Relaxed structures: La2CNIBr

In a sheet of La2CNIBr, every La atom was replaced by Y, Gd or Lu. Each began in the structure of La2CNIBr, and the atoms and the in-plane lattice relaxed within its symmetry.

A sheet of La2CNIBr, relaxed in PBEsol (VASP):
6
Lattice="-3.9971 0 0 1.9986 -3.7396 0 0 0 20.0324" pbc="T T F"
I 0 -1.434 6.559
La -1.999 -2.72 8.736
N -1.999 -0.624 9.882
C 0 -3.166 10.414
La 0 -1.037 11.59
Br -1.999 -2.239 13.492

A sheet of La2CNIBr, relaxed in r2SCAN+D3(BJ) (VASP):
6
Lattice="-4.0397 0 0 2.0198 -3.7696 0 0 0 20.0324" pbc="T T F"
I 0 -1.44 6.521
La -2.02 -2.732 8.727
N -2.02 -0.626 9.883
C 0 -3.195 10.412
La 0 -1.06 11.601
Br -2.02 -2.257 13.529

A sheet of La2CNIBr, relaxed in PBE (CP2K):
6
Lattice="-4.0853 0 0 2.0427 -3.8209 0 0 0 20.0324" pbc="T T F"
I 0 -1.439 6.518
La -2.043 -2.748 8.722
N -2.043 -0.629 9.886
C 0 -3.246 10.409
La 0 -1.1 11.603
Br -2.043 -2.3 13.534

A sheet of Y2CNIBr, relaxed in PBEsol (VASP):
6
Lattice="-3.7356 0 0 1.8678 -3.5892 0 0 0 19.8228" pbc="T T F"
I 0 -1.378 6.627
Y -1.868 -2.605 8.73
N -1.868 -0.644 9.753
C 0 -3.027 10.3
Y 0 -1.014 11.352
Br -1.868 -2.1 13.215

A sheet of Y2CNIBr, relaxed in PBE (CP2K):
6
Lattice="-3.806 0 0 1.903 -3.6443 0 0 0 19.8228" pbc="T T F"
I 0 -1.388 6.596
Y -1.903 -2.626 8.725
N -1.903 -0.657 9.761
C 0 -3.081 10.29
Y 0 -1.06 11.357
Br -1.903 -2.121 13.249

A sheet of Lu2CNIBr, unstable to distortion according to a learned potential, relaxed in PBEsol (VASP):
6
Lattice="-3.6424 0 0 1.8212 -3.5404 0 0 0 19.7121" pbc="T T F"
I 0 -1.374 6.648
Lu -1.821 -2.575 8.719
N -1.821 -0.665 9.688
C 0 -2.984 10.24
Lu 0 -1.017 11.241
Br -1.821 -2.006 13.101

A sheet of Lu2CNIBr, unstable to distortion according to a learned potential, relaxed in r2SCAN+D3(BJ) (VASP):
6
Lattice="-3.6772 0 0 1.8386 -3.5664 0 0 0 19.7121" pbc="T T F"
I 0 -1.39 6.622
Lu -1.839 -2.589 8.714
N -1.839 -0.674 9.69
C 0 -3.013 10.236
Lu 0 -1.041 11.249
Br -1.839 -1.992 13.127

A sheet of Y2CNIBr, held on the lattice of La2CNIBr, relaxed in PBEsol (VASP):
6
Lattice="-3.997 0 0 1.9985 -3.7398 0 0 0 20.0324" pbc="T T F"
I 0 -1.403 6.881
Y -1.999 -2.657 8.905
N -1.999 -0.676 9.909
C 0 -3.182 10.381
Y 0 -1.122 11.403
Br -1.999 -2.18 13.195

A sheet of Y2CNIBr, held on the lattice of La2CNIBr, relaxed in PBE (CP2K):
6
Lattice="-4.085 0 0 2.0425 -3.821 0 0 0 20.0324" pbc="T T F"
I 0 -1.405 6.851
Y -2.043 -2.684 8.899
N -2.043 -0.698 9.919
C 0 -3.269 10.364
Y 0 -1.203 11.405
Br -2.043 -2.204 13.235
